Relaxed structures: Sc2S

Films of Sc2S with (10-10) faces were cut to different thicknesses. Each has the bulk's composition, and bare surfaces. The in-plane lattice was held at the bulk's, and all atoms relaxed.

Sc2S (P63/mmc), relaxed in r2SCAN:
{"group": "P6_3/mmc", "cell": {"a": 3.491, "c": 11.934}, "sites": [["S", "2b", 0, 0, 0.25], ["Sc", "4f", "1/3", "2/3", 0.1089]]}

Sc2S (P63/mmc), relaxed in PBEsol:
{"group": "P6_3/mmc", "cell": {"a": 3.429, "c": 11.852}, "sites": [["S", "2b", 0, 0, 0.25], ["Sc", "4f", "1/3", "2/3", 0.1089]]}

The (10-10) surface of Sc2S (P63/mmc), 5.9 Å film, relaxed in r2SCAN:
12
Lattice="3.4907 0 0 0 11.9339 0 0 0 17.9499" pbc="T T F"
S 1.745 2.983 5.744
Sc 0 1.472 6.776
Sc 0 4.495 6.776
Sc 0 7.13 8.461
Sc 0 10.771 8.461
S 0 2.983 8.967
S 1.745 8.95 8.983
Sc 1.745 1.163 9.489
Sc 1.745 4.804 9.489
Sc 1.745 7.439 11.174
Sc 1.745 10.462 11.174
S 0 8.95 12.206

The (10-10) surface of Sc2S (P63/mmc), 5.9 Å film, relaxed in PBEsol:
12
Lattice="3.4294 0 0 0 11.8517 0 0 0 17.9499" pbc="T T F"
S 1.715 2.963 5.75
Sc 0 1.468 6.803
Sc 0 4.458 6.803
Sc 0 7.089 8.459
Sc 0 10.689 8.459
S 0 2.963 8.948
S 1.715 8.889 9.002
Sc 1.715 1.163 9.491
Sc 1.715 4.763 9.491
Sc 1.715 7.394 11.147
Sc 1.715 10.384 11.147
S 0 8.889 12.2

The (10-10) surface of Sc2S (P63/mmc), 8.9 Å film, relaxed in r2SCAN:
18
Lattice="3.4907 0 0 0 11.9339 0 0 0 20.9198" pbc="T T F"
Sc 0 1.221 6.745
Sc 0 4.746 6.745
S 1.745 2.983 6.921
S 1.745 8.95 7.532
Sc 0 7.371 8.539
Sc 0 10.53 8.539
Sc 1.745 1.199 9.429
Sc 1.745 4.768 9.429
S 0 2.983 10.297
S 0 8.95 10.623
Sc 1.745 7.166 11.491
Sc 1.745 10.735 11.491
Sc 0 1.404 12.381
Sc 0 4.563 12.381
S 1.745 2.983 13.388
S 1.745 8.95 13.999
Sc 0 7.188 14.174
Sc 0 10.713 14.174

The (10-10) surface of Sc2S (P63/mmc), 8.9 Å film, relaxed in PBEsol:
18
Lattice="3.4294 0 0 0 11.8517 0 0 0 20.9198" pbc="T T F"
Sc 0 1.217 6.798
Sc 0 4.709 6.798
S 1.715 2.963 7.151
S 1.715 8.889 7.522
Sc 0 7.324 8.535
Sc 0 10.453 8.535
Sc 1.715 1.228 9.424
Sc 1.715 4.698 9.424
S 0 2.963 10.359
S 0 8.889 10.561
Sc 1.715 7.154 11.496
Sc 1.715 10.624 11.496
Sc 0 1.399 12.385
Sc 0 4.527 12.385
S 1.715 2.963 13.398
S 1.715 8.889 13.769
Sc 0 7.143 14.122
Sc 0 10.635 14.122

The (10-10) surface of Sc2S (P63/mmc), 11.9 Å film, relaxed in r2SCAN:
24
Lattice="3.4907 0 0 0 11.9339 0 0 0 23.8898" pbc="T T F"
Sc 0 1.226 6.726
Sc 0 4.741 6.726
S 1.745 2.983 6.983
S 1.745 8.95 7.505
Sc 0 7.357 8.476
Sc 0 10.544 8.476
Sc 1.745 1.218 9.412
Sc 1.745 4.749 9.412
S 0 2.983 10.321
S 0 8.95 10.524
Sc 1.745 7.266 11.522
Sc 1.745 10.635 11.522
Sc 0 1.299 12.368
Sc 0 4.668 12.368
S 1.745 2.983 13.366
S 1.745 8.95 13.568
Sc 0 7.184 14.478
Sc 0 10.716 14.478
Sc 1.745 1.39 15.414
Sc 1.745 4.577 15.414
S 0 2.983 16.385
S 0 8.95 16.907
Sc 1.745 7.193 17.164
Sc 1.745 10.708 17.164

The (10-10) surface of Sc2S (P63/mmc), 11.9 Å film, relaxed in PBEsol:
24
Lattice="3.4294 0 0 0 11.8517 0 0 0 23.8898" pbc="T T F"
Sc 0 1.231 6.789
Sc 0 4.695 6.789
S 1.715 2.963 7.222
S 1.715 8.889 7.539
Sc 0 7.304 8.502
Sc 0 10.473 8.502
Sc 1.715 1.238 9.432
Sc 1.715 4.688 9.432
S 0 2.963 10.391
S 0 8.889 10.512
Sc 1.715 7.228 11.511
Sc 1.715 10.55 11.511
Sc 0 1.302 12.379
Sc 0 4.624 12.379
S 1.715 2.963 13.377
S 1.715 8.889 13.499
Sc 0 7.163 14.457
Sc 0 10.614 14.457
Sc 1.715 1.378 15.388
Sc 1.715 4.547 15.388
S 0 2.963 16.351
S 0 8.889 16.668
Sc 1.715 7.157 17.1
Sc 1.715 10.621 17.1

The (10-10) surface of Sc2S (P63/mmc), 14.8 Å film, relaxed in r2SCAN:
30
Lattice="3.4907 0 0 0 11.9339 0 0 0 26.8597" pbc="T T F"
Sc 0 1.228 6.712
Sc 0 4.739 6.712
S 1.745 2.983 6.922
S 1.745 8.95 7.474
Sc 0 7.361 8.459
Sc 0 10.54 8.459
Sc 1.745 1.206 9.408
Sc 1.745 4.761 9.408
S 0 2.983 10.3
S 0 8.95 10.506
Sc 1.745 7.251 11.472
Sc 1.745 10.65 11.472
Sc 0 1.316 12.348
Sc 0 4.651 12.348
S 1.745 2.983 13.368
S 1.745 8.95 13.492
Sc 0 7.283 14.511
Sc 0 10.618 14.511
Sc 1.745 1.284 15.388
Sc 1.745 4.683 15.388
S 0 2.983 16.354
S 0 8.95 16.56
Sc 1.745 7.173 17.452
Sc 1.745 10.728 17.452
Sc 0 1.394 18.4
Sc 0 4.573 18.4
S 1.745 2.983 19.386
S 1.745 8.95 19.938
Sc 0 7.195 20.148
Sc 0 10.706 20.148

The (10-10) surface of Sc2S (P63/mmc), 14.8 Å film, relaxed in PBEsol:
30
Lattice="3.4294 0 0 0 11.8517 0 0 0 26.8597" pbc="T T F"
Sc 0 1.232 6.8
Sc 0 4.694 6.8
S 1.715 2.963 7.211
S 1.715 8.889 7.537
Sc 0 7.307 8.511
Sc 0 10.471 8.511
Sc 1.715 1.235 9.446
Sc 1.715 4.69 9.446
S 0 2.963 10.4
S 0 8.889 10.526
Sc 1.715 7.207 11.486
Sc 1.715 10.571 11.486
Sc 0 1.309 12.39
Sc 0 4.617 12.39
S 1.715 2.963 13.401
S 1.715 8.889 13.459
Sc 0 7.235 14.469
Sc 0 10.543 14.469
Sc 1.715 1.281 15.374
Sc 1.715 4.645 15.374
S 0 2.963 16.334
S 0 8.889 16.46
Sc 1.715 7.161 17.414
Sc 1.715 10.616 17.414
Sc 0 1.381 18.349
Sc 0 4.545 18.349
S 1.715 2.963 19.323
S 1.715 8.889 19.648
Sc 0 7.158 20.06
Sc 0 10.62 20.06
